Relaxed structures: WAl2

Films of WAl2 with (100) faces were cut to different thicknesses. Each has the bulk's composition, and bare surfaces. The in-plane lattice was held at the bulk's, and all atoms relaxed.

The (100) surface of WAl2 (Cmmm), 3.7 Å film, relaxed in LDA (VASP):
12
Lattice="4.1111 0 0 0 11.7289 0 0 0 14.8258" pbc="T T F"
Al 0 0 6.202
Al 2.056 2.18 6.316
Al 2.056 9.549 6.316
Al 2.056 5.864 6.588
W 0 4.017 6.837
W 0 7.712 6.837
W 0 1.848 7.988
W 0 9.881 7.988
Al 2.056 0 8.238
Al 2.056 3.685 8.51
Al 2.056 8.044 8.51
Al 0 5.864 8.624

The (100) surface of WAl2 (Cmmm), 5.5 Å film, relaxed in LDA (VASP):
18
Lattice="4.1111 0 0 0 11.7289 0 0 0 16.6515" pbc="T T F"
Al 0 0 6.348
Al 2.056 5.864 6.269
Al 2.056 2.126 6.358
Al 2.056 9.603 6.358
W 0 3.932 6.685
W 0 7.797 6.685
Al 2.056 0 8.326
W 0 1.969 8.326
Al 2.056 3.939 8.326
Al 0 5.864 8.326
Al 2.056 7.79 8.326
W 0 9.759 8.326
W 0 3.932 9.966
W 0 7.797 9.966
Al 0 0 10.304
Al 2.056 2.126 10.294
Al 2.056 9.603 10.294
Al 2.056 5.864 10.382

The (100) surface of WAl2 (Cmmm), 7.3 Å film, relaxed in LDA (VASP):
24
Lattice="4.1111 0 0 0 11.7289 0 0 0 18.4773" pbc="T T F"
Al 0 0 6.206
Al 2.056 2.183 6.337
Al 2.056 9.546 6.337
Al 2.056 5.864 6.361
W 0 4.009 6.753
W 0 7.72 6.753
Al 2.056 0 8.049
W 0 1.949 8.198
W 0 9.78 8.198
Al 2.056 3.939 8.406
Al 2.056 7.79 8.406
Al 0 5.864 8.483
Al 0 0 9.994
Al 2.056 1.925 10.071
Al 2.056 9.804 10.071
W 0 3.915 10.28
W 0 7.813 10.28
Al 2.056 5.864 10.428
W 0 1.856 11.724
W 0 9.873 11.724
Al 2.056 0 12.116
Al 2.056 3.682 12.14
Al 2.056 8.047 12.14
Al 0 5.864 12.271
